Relaxed structures: ScZnAlO4

Films of ScZnAlO4 with (11-20) faces were cut to different thicknesses. Each has the bulk's composition, and bare surfaces. Indices refer to the conventional cell of the ordered crystal (R3m). The in-plane lattice was held at the bulk's, and all atoms relaxed.

ScZnAlO4 (R3m), relaxed in LDA (CP2K):
{"group": "R3m", "cell": {"a": 3.222, "c": 25.743}, "sites": [["Al", "3a", 0, 0, 0.9977], ["O", "3a", 0, 0, 0.1334], ["O", "3a", 0, 0, 0.2976], ["O", "3a", 0, 0, 0.6984], ["O", "3a", 0, 0, 0.8842], ["Sc", "3a", 0, 0, 0.215], ["Zn", "3a", 0, 0, 0.7737]]}

The (11-20) surface of ScZnAlO4 (R3m), 4.9 Å film, relaxed in LDA (CP2K):
21
Lattice="8.7809 -0.0032 0 -1.1803 5.4544 0 0 0 16.2505" pbc="T T F"
O 6.925 3.416 5.794
Sc 2.652 1.879 6.381
O 2.508 3.729 6.527
O 0.632 1.608 6.561
Zn 5.306 3.419 6.635
O 4.569 1.592 6.692
Al 8.128 2.823 6.804
Al 0.583 0.598 8.125
O 2.42 0.81 8.125
Zn 5.8 1.062 8.125
O 7.579 1.652 8.125
O -0.392 4.148 8.125
O 4.71 4.539 8.125
Sc 2.646 4.766 8.125
Al 8.128 2.823 9.447
O 4.569 1.592 9.558
Zn 5.306 3.419 9.616
O 0.632 1.608 9.69
O 2.508 3.729 9.723
Sc 2.652 1.879 9.87
O 6.925 3.416 10.456

The (11-20) surface of ScZnAlO4 (R3m), 6.5 Å film, relaxed in LDA (CP2K):
28
Lattice="8.7809 -0.0032 0 -1.1803 5.4544 0 0 0 17.8757" pbc="T T F"
Sc 2.68 2.07 6.271
O 4.668 2.301 6.267
O 0.807 1.245 6.424
O 1.516 3.626 6.664
O 7.382 3.94 7.006
Zn 5.441 3.787 7.085
Al -0.148 2.634 7.217
Al 0.045 0.128 7.567
O 7.454 1.252 7.71
Zn 5.454 1.212 7.845
O 3.14 1.104 7.881
O 4.157 4.712 8.149
Sc 1.865 4.617 8.296
O 0.552 2.806 8.892
O 1.142 0.079 8.984
Sc 2.456 1.89 9.58
O 4.747 1.985 9.727
O 2.55 3.831 9.995
Zn 4.864 3.939 10.031
O 6.864 3.979 10.166
Al -0.545 2.855 10.308
Al -0.738 5.361 10.659
Zn 6.031 1.06 10.791
O 7.972 1.212 10.87
O 2.106 0.899 11.212
O 0.217 3.972 11.452
Sc 2.09 4.797 11.605
O 4.078 5.028 11.608
